Relaxed structures: TaW6

The outermost plane of W on both faces of a (10-10) film of TaW6 was replaced by Nb, Mo or Re. The film has 21 atoms in its cell. They relaxed, at the in-plane lattice that an earlier step gave it.

A (10-10) film of TaW6, about 10 Å thick ({541} on the underlying cubic axes), relaxed in PBEsol:
21
Lattice="11.8375 0 0 0 2.752 0 0 0 22.7414" pbc="T T F"
W 1.596 0.842 6.687
W 10.97 1.79 7.095
W 8.507 2.751 7.553
Ta 5.932 0.905 7.942
W 3.389 1.848 8.423
W 0.854 0.004 8.939
W 10.131 0.91 9.425
W 7.605 1.844 9.914
W 5.083 0.012 10.376
W 2.572 0.936 10.861
Ta 0 1.835 11.371
W 9.265 2.733 11.88
W 6.754 0.906 12.366
W 4.232 1.825 12.828
W 1.706 0.008 13.316
W 10.984 0.913 13.803
W 8.448 1.821 14.319
Ta 5.905 0.012 14.8
W 3.331 0.918 15.188
W 0.867 1.88 15.646
W 10.241 0.076 16.055

A (10-10) film of TaW6, about 10 Å thick ({541} on the underlying cubic axes), relaxed in r2SCAN:
21
Lattice="11.8375 0 0 0 2.752 0 0 0 22.7414" pbc="T T F"
W 1.601 0.839 6.647
W 10.968 1.792 7.056
W 8.501 2.751 7.518
Ta 5.927 0.903 7.903
W 3.389 1.853 8.401
W 0.853 0.007 8.914
W 10.132 0.912 9.404
W 7.606 1.849 9.899
W 5.084 0.01 10.367
W 2.572 0.931 10.858
Ta 0 1.835 11.371
W 9.266 2.738 11.883
W 6.754 0.907 12.375
W 4.231 1.821 12.842
W 1.705 0.005 13.337
W 10.985 0.91 13.827
W 8.449 1.817 14.34
Ta 5.91 0.014 14.838
W 3.337 0.918 15.223
W 0.87 1.877 15.686
W 10.236 0.079 16.094

A (10-10) film of TaW6, about 10 Å thick ({541} on the underlying cubic axes), with Nb for the outermost W, relaxed in PBEsol:
21
Lattice="11.8375 0 0 0 2.752 0 0 0 22.3688" pbc="T T F"
Nb 1.626 0.809 6.422
W 10.944 1.799 6.916
W 8.489 2.73 7.37
Ta 5.917 0.893 7.742
W 3.395 1.853 8.265
W 0.851 2.737 8.747
W 10.127 0.907 9.243
W 7.601 1.845 9.725
W 5.082 0.005 10.193
W 2.572 0.927 10.686
Ta 0 1.835 11.184
W 9.266 2.742 11.682
W 6.755 0.912 12.176
W 4.237 1.825 12.644
W 1.71 0.01 13.126
W 10.986 0.932 13.622
W 8.443 1.816 14.104
Ta 5.921 0.024 14.627
W 3.348 0.939 14.999
W 0.893 1.871 15.453
Nb 10.211 0.108 15.947

A (10-10) film of TaW6, about 10 Å thick ({541} on the underlying cubic axes), with Nb for the outermost W, relaxed in r2SCAN:
21
Lattice="11.8375 0 0 0 2.752 0 0 0 22.3688" pbc="T T F"
Nb 1.64 0.805 6.372
W 10.941 1.802 6.876
W 8.483 2.729 7.333
Ta 5.911 0.892 7.702
W 3.396 1.857 8.244
W 0.851 2.739 8.723
W 10.128 0.909 9.222
W 7.601 1.85 9.709
W 5.082 0.004 10.184
W 2.572 0.922 10.686
Ta 0 1.835 11.184
W 9.266 2.748 11.683
W 6.755 0.914 12.185
W 4.236 1.82 12.66
W 1.71 0.008 13.147
W 10.986 0.931 13.646
W 8.441 1.813 14.125
Ta 5.927 0.025 14.667
W 3.355 0.941 15.036
W 0.896 1.867 15.492
Nb 10.197 0.112 15.997

A (10-10) film of TaW6, about 10 Å thick ({541} on the underlying cubic axes), with Mo for the outermost W, relaxed in PBEsol:
21
Lattice="11.8375 0 0 0 2.752 0 0 0 22.3688" pbc="T T F"
Mo 1.596 0.858 6.503
W 10.965 1.782 6.921
W 8.5 2.749 7.367
Ta 5.923 0.904 7.758
W 3.381 1.841 8.246
W 0.854 0.009 8.746
W 10.132 0.911 9.239
W 7.604 1.845 9.726
W 5.082 0.011 10.191
W 2.571 0.937 10.674
Ta 0 1.835 11.184
W 9.267 2.732 11.695
W 6.755 0.906 12.178
W 4.234 1.825 12.643
W 1.705 0.006 13.129
W 10.984 0.909 13.623
W 8.456 1.828 14.123
Ta 5.914 0.013 14.611
W 3.338 0.921 15.001
W 0.872 1.887 15.448
Mo 10.241 0.06 15.866

A (10-10) film of TaW6, about 10 Å thick ({541} on the underlying cubic axes), with Mo for the outermost W, relaxed in r2SCAN:
21
Lattice="11.8375 0 0 0 2.752 0 0 0 22.3688" pbc="T T F"
Mo 1.603 0.854 6.457
W 10.962 1.785 6.882
W 8.494 2.75 7.332
Ta 5.919 0.904 7.721
W 3.381 1.844 8.226
W 0.853 0.011 8.721
W 10.133 0.914 9.218
W 7.604 1.849 9.713
W 5.082 0.009 10.182
W 2.57 0.932 10.67
Ta 0 1.835 11.184
W 9.268 2.737 11.699
W 6.755 0.908 12.187
W 4.233 1.821 12.656
W 1.705 0.003 13.151
W 10.985 0.906 13.648
W 8.456 1.826 14.143
Ta 5.919 0.014 14.648
W 3.344 0.919 15.037
W 0.876 1.884 15.487
Mo 10.235 0.064 15.912

A (10-10) film of TaW6, about 10 Å thick ({541} on the underlying cubic axes), with Re for the outermost W, relaxed in PBEsol:
21
Lattice="11.8375 0 0 0 2.752 0 0 0 22.3688" pbc="T T F"
Re 1.586 0.883 6.55
W 10.991 1.803 6.915
W 8.515 0.014 7.361
Ta 5.931 0.911 7.765
W 3.378 1.848 8.221
W 0.855 0.015 8.757
W 10.135 0.915 9.236
W 7.607 1.846 9.726
W 5.084 0.017 10.191
W 2.575 0.941 10.669
Ta 0 1.835 11.184
W 9.263 2.728 11.7
W 6.754 0.9 12.178
W 4.231 1.823 12.643
W 1.703 0.003 13.133
W 10.983 0.903 13.612
W 8.46 1.821 14.148
Ta 5.906 0.006 14.604
W 3.322 0.904 15.008
W 0.847 1.866 15.454
Re 10.252 0.034 15.818

A (10-10) film of TaW6, about 10 Å thick ({541} on the underlying cubic axes), with Re for the outermost W, relaxed in r2SCAN:
21
Lattice="11.8375 0 0 0 2.752 0 0 0 22.3688" pbc="T T F"
Re 1.589 0.88 6.51
W 10.99 1.806 6.877
W 8.509 0.016 7.324
Ta 5.924 0.909 7.731
W 3.375 1.85 8.199
W 0.854 0.019 8.731
W 10.134 0.918 9.214
W 7.607 1.85 9.713
W 5.083 0.015 10.184
W 2.573 0.936 10.665
Ta 0 1.835 11.184
W 9.265 2.733 11.704
W 6.754 0.902 12.185
W 4.23 1.82 12.656
W 1.703 2.752 13.155
W 10.983 0.898 13.637
W 8.463 1.82 14.17
Ta 5.914 0.008 14.638
W 3.328 0.901 15.045
W 0.848 1.864 15.492
Re 10.248 0.037 15.859
